Relaxed structures: NaYS2

In NaYS2, a fraction x of the Y atoms was replaced by Lu. Every composition used one cell of 12 atoms with 3 of these sites, and the atoms and the lattice relaxed.

Na3Y2LuS6 (C2/m), relaxed in LDA (GPAW):
{"group": "C2/m", "cell": {"a": 6.694, "b": 11.594, "c": 6.837, "beta": 109.06}, "sites": [["Lu", "2d", 0, 0.5, 0.5], ["Na", "2a", 0, 0, 0], ["Na", "4g", 0, 0.3327, 0], ["S", "4i", 0.2481, 0, 0.7291], ["S", "8j", 0.2407, 0.3358, 0.7294], ["Y", "4h", 0, 0.1666, 0.5]]}

Na3YLu2S6 (C2/m), relaxed in LDA (GPAW):
{"group": "C2/m", "cell": {"a": 6.644, "b": 11.508, "c": 6.834, "beta": 108.92}, "sites": [["Lu", "4h", 0, 0.1668, 0.5], ["Na", "2a", 0, 0, 0], ["Na", "4g", 0, 0.3341, 0], ["S", "4i", 0.2377, 0, 0.7281], ["S", "8j", 0.2452, 0.3308, 0.7279], ["Y", "2d", 0, 0.5, 0.5]]}

NaLuS2 (C2/m), relaxed in PBEsol (VASP):
{"group": "C2/m", "cell": {"a": 6.672, "b": 3.852, "c": 6.952, "beta": 108.66}, "sites": [["Lu", "2d", 0, 0.5, 0.5], ["Na", "2a", 0, 0, 0], ["S", "4i", 0.2414, 0, 0.7242]]}

NaLuS2 (started in C2/m), relaxed in LDA (GPAW):
{"group": "R-3m", "cell": {"a": 3.807, "c": 19.399}, "sites": [["Lu", "3b", 0, 0, 0.5], ["Na", "3a", 0, 0, 0], ["S", "6c", 0, 0, 0.2422]]}
